Relaxed structures: In2GaAlN4

In In2GaAlN4, every Al atom was replaced by Sc or Y. Each began in the structure of In2GaAlN4, and the atoms and the lattice relaxed within its symmetry.

In2GaAlN4 (Pm), relaxed in rSCAN (VASP):
{"group": "Pm", "cell": {"a": 5.474, "b": 3.333, "c": 5.777, "beta": 90.04}, "sites": [["Al", "1b", 0.4948, 0.5, 0.167], ["Ga", "1a", 0.4952, 0, 0.6665], ["In", "1a", 0.9965, 0, 0.3308], ["In", "1b", 0.9967, 0.5, 0.8358], ["N", "1a", 0.1442, 0, 0.6658], ["N", "1a", 0.5977, 0, 0.3248], ["N", "1b", 0.1552, 0.5, 0.1676], ["N", "1b", 0.5997, 0.5, 0.8417]]}

In2GaScN4 (Pm), relaxed in r2SCAN (VASP):
{"group": "Pm", "cell": {"a": 5.501, "b": 3.445, "c": 6.02, "beta": 90.14}, "sites": [["Ga", "1a", 0.5, 0, 0.6641], ["In", "1a", 0.999, 0, 0.3395], ["In", "1b", 0.0004, 0.5, 0.8279], ["N", "1a", 0.1458, 0, 0.667], ["N", "1a", 0.6037, 0, 0.3493], ["N", "1b", 0.125, 0.5, 0.1648], ["N", "1b", 0.6034, 0.5, 0.8193], ["Sc", "1b", 0.5028, 0.5, 0.1681]]}

In2GaScN4 (Pm), relaxed in PBEsol (VASP):
{"group": "Pm", "cell": {"a": 5.481, "b": 3.429, "c": 6.001, "beta": 90.16}, "sites": [["Ga", "1a", 0.5004, 0, 0.6641], ["In", "1a", 0.9985, 0, 0.3392], ["In", "1b", 0.9998, 0.5, 0.8281], ["N", "1a", 0.1458, 0, 0.6668], ["N", "1a", 0.6029, 0, 0.3489], ["N", "1b", 0.1265, 0.5, 0.1647], ["N", "1b", 0.6029, 0.5, 0.8202], ["Sc", "1b", 0.5031, 0.5, 0.168]]}

In2GaScN4 (Pm), relaxed in rSCAN (VASP):
{"group": "Pm", "cell": {"a": 5.494, "b": 3.439, "c": 6.014, "beta": 90.15}, "sites": [["Ga", "1a", 0.4997, 0, 0.6644], ["In", "1a", 0.9988, 0, 0.3392], ["In", "1b", 0.0005, 0.5, 0.8279], ["N", "1a", 0.1456, 0, 0.6667], ["N", "1a", 0.6037, 0, 0.3494], ["N", "1b", 0.1253, 0.5, 0.1646], ["N", "1b", 0.6035, 0.5, 0.8196], ["Sc", "1b", 0.5029, 0.5, 0.1683]]}

In2GaYN4 (Pm), relaxed in PBEsol (VASP):
{"group": "Pm", "cell": {"a": 5.5, "b": 3.502, "c": 6.177, "beta": 90.46}, "sites": [["Ga", "1a", 0.5048, 0, 0.6628], ["In", "1a", 0.0009, 0, 0.3456], ["In", "1b", 0.0021, 0.5, 0.823], ["N", "1a", 0.1487, 0, 0.6687], ["N", "1a", 0.6088, 0, 0.3641], ["N", "1b", 0.099, 0.5, 0.1634], ["N", "1b", 0.6072, 0.5, 0.8062], ["Y", "1b", 0.5086, 0.5, 0.1662]]}

In2GaYN4 (Pm), relaxed in rSCAN (VASP):
{"group": "Pm", "cell": {"a": 5.517, "b": 3.514, "c": 6.189, "beta": 90.41}, "sites": [["Ga", "1a", 0.5046, 0, 0.6624], ["In", "1a", 0.0009, 0, 0.346], ["In", "1b", 0.0025, 0.5, 0.8231], ["N", "1a", 0.1487, 0, 0.669], ["N", "1a", 0.6095, 0, 0.3643], ["N", "1b", 0.0974, 0.5, 0.1638], ["N", "1b", 0.6079, 0.5, 0.8052], ["Y", "1b", 0.5086, 0.5, 0.1663]]}

In2GaScN4 (Pm), held on the lattice of In2GaAlN4, relaxed in r2SCAN (VASP):
{"group": "Pm", "cell": {"a": 5.481, "b": 3.336, "c": 5.78, "beta": 90.04}, "sites": [["Ga", "1a", 0.4987, 0, 0.6655], ["In", "1a", 0.9942, 0, 0.3394], ["In", "1b", 0.9952, 0.5, 0.8276], ["N", "1a", 0.1504, 0, 0.6685], ["N", "1a", 0.6075, 0, 0.3487], ["N", "1b", 0.1283, 0.5, 0.1654], ["N", "1b", 0.6062, 0.5, 0.8177], ["Sc", "1b", 0.4995, 0.5, 0.1672]]}

In2GaScN4 (Pm), held on the lattice of In2GaAlN4, relaxed in PBEsol (VASP):
{"group": "Pm", "cell": {"a": 5.473, "b": 3.331, "c": 5.768, "beta": 90.03}, "sites": [["Ga", "1a", 0.4989, 0, 0.6659], ["In", "1a", 0.9938, 0, 0.3388], ["In", "1b", 0.9946, 0.5, 0.8275], ["N", "1a", 0.1504, 0, 0.6682], ["N", "1a", 0.6069, 0, 0.3485], ["N", "1b", 0.1298, 0.5, 0.1651], ["N", "1b", 0.6057, 0.5, 0.8185], ["Sc", "1b", 0.4999, 0.5, 0.1674]]}

In2GaScN4 (Pm), held on the lattice of In2GaAlN4, relaxed in rSCAN (VASP):
{"group": "Pm", "cell": {"a": 5.474, "b": 3.333, "c": 5.776, "beta": 90.05}, "sites": [["Ga", "1a", 0.4985, 0, 0.6652], ["In", "1a", 0.9944, 0, 0.3395], ["In", "1b", 0.9953, 0.5, 0.8279], ["N", "1a", 0.1503, 0, 0.6685], ["N", "1a", 0.6075, 0, 0.3486], ["N", "1b", 0.1285, 0.5, 0.1655], ["N", "1b", 0.6061, 0.5, 0.8178], ["Sc", "1b", 0.4995, 0.5, 0.1671]]}
